Relaxed structures: TlSbO2

In strained TlSbO2, one Sb atom in 8 was replaced by Ge or Pb. All runs used one cell of 32 atoms, in which the atoms and the lattice normal to the strained plane relaxed.

Ge substituting for Sb in TlSbO2 (P4mm), under -2.25% of biaxial strain in the (001) plane (on the ordered crystal's own axes), 1 in 8, spin-polarized, relaxed in rev-vdW-DF2 (VASP):
{"group": "I4mm", "cell": {"a": 10.508, "c": 10.553}, "sites": [["Ge", "2a", 0, 0, 0.5939], ["O", "8c", 0.1225, 0.1225, 0.5186], ["O", "8c", 0.1252, 0.1252, 0.0209], ["O", "16e", 0.1252, 0.3746, 0.5162], ["Sb", "2a", 0, 0, 0.1104], ["Sb", "4b", 0, 0.5, 0.106], ["Sb", "8c", 0.2474, 0.2474, 0.6073], ["Tl", "8d", 0, 0.2453, 0.8572], ["Tl", "8d", 0, 0.2474, 0.3594]]}

Pb substituting for Sb in TlSbO2 (P4mm), under -2.25% of biaxial strain in the (001) plane (on the ordered crystal's own axes), 1 in 8, relaxed in rev-vdW-DF2 (VASP) (doubtful):
{"group": "I4mm", "cell": {"a": 10.508, "c": 10.65}, "sites": [["O", "8c", 0.1254, 0.1254, 0.0132], ["O", "8c", 0.1329, 0.1329, 0.5063], ["O", "16e", 0.122, 0.3762, 0.0215], ["Pb", "2a", 0, 0, 0.6218], ["Sb", "2a", 0, 0, 0.1027], ["Sb", "4b", 0, 0.5, 0.1123], ["Sb", "8c", 0.2498, 0.2498, 0.6046], ["Tl", "8d", 0, 0.2504, 0.3607], ["Tl", "8d", 0, 0.2558, 0.8598]]}
